Relaxed structures: AlSb

Films of AlSb with (110) faces were cut to different thicknesses. Each has the bulk's composition, and bare surfaces. The in-plane lattice was held at the bulk's, and all atoms relaxed.

The (110) surface of AlSb (F-43m), 6.5 Å film, relaxed in r2SCAN (VASP):
6
Lattice="6.1836 0 0 0 4.3725 0 0 0 17.3556" pbc="T T F"
Sb 1.519 0 6.243
Al 2.845 2.186 6.952
Al 0.303 0 8.678
Sb 4.884 2.186 8.678
Al 2.845 2.186 10.403
Sb 1.519 0 11.113

The (110) surface of AlSb (F-43m), 6.5 Å film, relaxed in PBE (VASP):
6
Lattice="6.2319 0 0 0 4.4067 0 0 0 17.3556" pbc="T T F"
Sb 1.525 0 6.218
Al 2.857 2.203 6.962
Al 0.324 0 8.678
Sb 4.934 2.203 8.678
Al 2.857 2.203 10.394
Sb 1.525 0 11.138

The (110) surface of AlSb (F-43m), 6.5 Å film, relaxed in LAK (VASP):
6
Lattice="6.267 0 0 0 4.4315 0 0 0 17.3556" pbc="T T F"
Sb 1.538 0 6.221
Al 2.9 2.216 6.9
Al 0.285 0 8.678
Sb 4.938 2.216 8.678
Al 2.9 2.216 10.456
Sb 1.538 0 11.134

The (110) surface of AlSb (F-43m), 8.7 Å film, relaxed in r2SCAN (VASP):
8
Lattice="6.1836 0 0 0 4.3725 0 0 0 19.5334" pbc="T T F"
Sb 1.515 0 6.211
Al 2.769 2.186 7.049
Al 0.186 0 8.545
Sb 4.805 2.186 8.739
Sb 1.713 0 10.795
Al 3.278 2.186 10.988
Al 5.861 0 12.485
Sb 4.607 2.186 13.323

The (110) surface of AlSb (F-43m), 8.7 Å film, relaxed in PBE (VASP):
8
Lattice="6.2319 0 0 0 4.4067 0 0 0 19.5334" pbc="T T F"
Sb 1.525 0 6.173
Al 2.779 2.203 7.051
Al 0.196 0 8.53
Sb 4.849 2.203 8.738
Sb 1.733 0 10.795
Al 3.312 2.203 11.003
Al 5.895 0 12.483
Sb 4.641 2.203 13.361

The (110) surface of AlSb (F-43m), 8.7 Å film, relaxed in LAK (VASP):
8
Lattice="6.267 0 0 0 4.4315 0 0 0 19.5334" pbc="T T F"
Sb 1.531 0 6.172
Al 2.835 2.216 6.961
Al 0.175 0 8.535
Sb 4.859 2.216 8.716
Sb 1.726 0 10.817
Al 3.309 2.216 10.998
Al 5.968 0 12.572
Sb 4.665 2.216 13.361

The (110) surface of AlSb (F-43m), 10.9 Å film, relaxed in r2SCAN (VASP):
10
Lattice="6.1836 0 0 0 4.3725 0 0 0 21.7111" pbc="T T F"
Sb 1.468 0 6.235
Al 2.74 2.186 7.024
Al 0.166 0 8.591
Sb 4.793 2.186 8.682
Sb 1.643 0 10.856
Al 3.213 2.186 10.856
Sb 4.793 2.186 13.029
Al 0.166 0 13.121
Al 2.74 2.186 14.687
Sb 1.468 0 15.476

The (110) surface of AlSb (F-43m), 10.9 Å film, relaxed in PBE (VASP):
10
Lattice="6.2319 0 0 0 4.4067 0 0 0 21.7111" pbc="T T F"
Sb 1.474 0 6.192
Al 2.749 2.203 7.015
Al 0.175 0 8.571
Sb 4.836 2.203 8.666
Sb 1.659 0 10.856
Al 3.242 2.203 10.856
Sb 4.836 2.203 13.045
Al 0.175 0 13.14
Al 2.749 2.203 14.696
Sb 1.474 0 15.519

The (110) surface of AlSb (F-43m), 10.9 Å film, relaxed in LAK (VASP):
10
Lattice="6.267 0 0 0 4.4315 0 0 0 21.7111" pbc="T T F"
Sb 1.486 0 6.179
Al 2.805 2.216 6.923
Al 0.157 0 8.563
Sb 4.848 2.216 8.649
Sb 1.66 0 10.856
Al 3.25 2.216 10.856
Al 0.157 0 13.148
Sb 4.848 2.216 13.062
Al 2.805 2.216 14.788
Sb 1.486 0 15.532

The (110) surface of AlSb (F-43m), 13.1 Å film, relaxed in r2SCAN (VASP):
12
Lattice="6.1836 0 0 0 4.3725 0 0 0 23.8889" pbc="T T F"
Sb 1.459 0 6.214
Al 2.721 2.186 7.026
Al 0.137 0 8.556
Sb 4.767 2.186 8.703
Sb 1.636 0 10.804
Al 3.194 2.186 10.893
Al 0.102 0 12.996
Sb 4.727 2.186 13.085
Sb 1.675 0 15.186
Al 3.229 2.186 15.333
Al 5.813 0 16.863
Sb 4.551 2.186 17.675

The (110) surface of AlSb (F-43m), 13.1 Å film, relaxed in PBE (VASP):
12
Lattice="6.2319 0 0 0 4.4067 0 0 0 23.8889" pbc="T T F"
Sb 1.467 0 6.162
Al 2.73 2.203 7.012
Al 0.144 0 8.525
Sb 4.809 2.203 8.683
Sb 1.651 0 10.791
Al 3.222 2.203 10.887
Al 0.106 0 13.002
Sb 4.767 2.203 13.098
Sb 1.693 0 15.206
Al 3.26 2.203 15.364
Al 5.846 0 16.877
Sb 4.583 2.203 17.727

The (110) surface of AlSb (F-43m), 13.1 Å film, relaxed in LAK (VASP):
12
Lattice="6.267 0 0 0 4.4315 0 0 0 23.8889" pbc="T T F"
Sb 1.477 0 6.151
Al 2.787 2.216 6.916
Al 0.129 0 8.522
Sb 4.824 2.216 8.655
Sb 1.654 0 10.796
Al 3.231 2.216 10.875
Al 0.097 0 13.014
Sb 4.787 2.216 13.093
Sb 1.69 0 15.234
Al 3.262 2.216 15.366
Al 5.921 0 16.973
Sb 4.61 2.216 17.738
